Relaxed structures: IrCoPbO6

In IrCoPbO6, a fraction x of the Pb atoms was replaced by Ge. Every composition used one cell of 18 atoms with 2 of these sites, and the atoms and the lattice relaxed.

IrCoPbO6 (P-31m), spin-polarized, relaxed in r2SCAN (VASP):
{"group": "P-31m", "cell": {"a": 5.033, "c": 9.425}, "sites": [["Co", "2c", "1/3", "2/3", 0], ["Ir", "2d", "1/3", "2/3", 0.5], ["O", "6k", 0, 0.3543, 0.3824], ["O", "6k", 0, 0.3834, 0.892], ["Pb", "2e", 0, 0, 0.2207]]}

IrCoPbO6 (P-31m), spin-polarized, relaxed in PBEsol (Quantum ESPRESSO):
{"group": "P-31m", "cell": {"a": 5.051, "c": 9.65}, "sites": [["Co", "2c", "1/3", "2/3", 0], ["Ir", "2d", "1/3", "2/3", 0.5], ["O", "6k", 0, 0.3638, 0.3873], ["O", "6k", 0, 0.3879, 0.8963], ["Pb", "2e", 0, 0, 0.2197]]}

Ir2Co2PbGeO12 (P31m), spin-polarized, relaxed in PBEsol (Quantum ESPRESSO) (doubtful):
{"group": "P31m", "cell": {"a": 4.914, "c": 8.996}, "sites": [["Co", "2b", "1/3", "2/3", 0.2313], ["Ge", "1a", 0, 0, 0.0229], ["Ir", "2b", "1/3", "2/3", 0.7687], ["O", "3c", 0, 0.3323, 0.1244], ["O", "3c", 0, 0.3623, 0.6425], ["O", "3c", 0, 0.5901, 0.3474], ["O", "3c", 0, 0.6769, 0.891], ["Pb", "1a", 0, 0, 0.4611]]}

IrCoGeO6 (P-31m), relaxed in PBEsol (Quantum ESPRESSO):
{"group": "P-31m", "cell": {"a": 4.796, "c": 8.456}, "sites": [["Co", "2c", "1/3", "2/3", 0], ["Ge", "2e", 0, 0, 0.2208], ["Ir", "2d", "1/3", "2/3", 0.5], ["O", "6k", 0, 0.3297, 0.3645], ["O", "6k", 0, 0.3486, 0.8799]]}
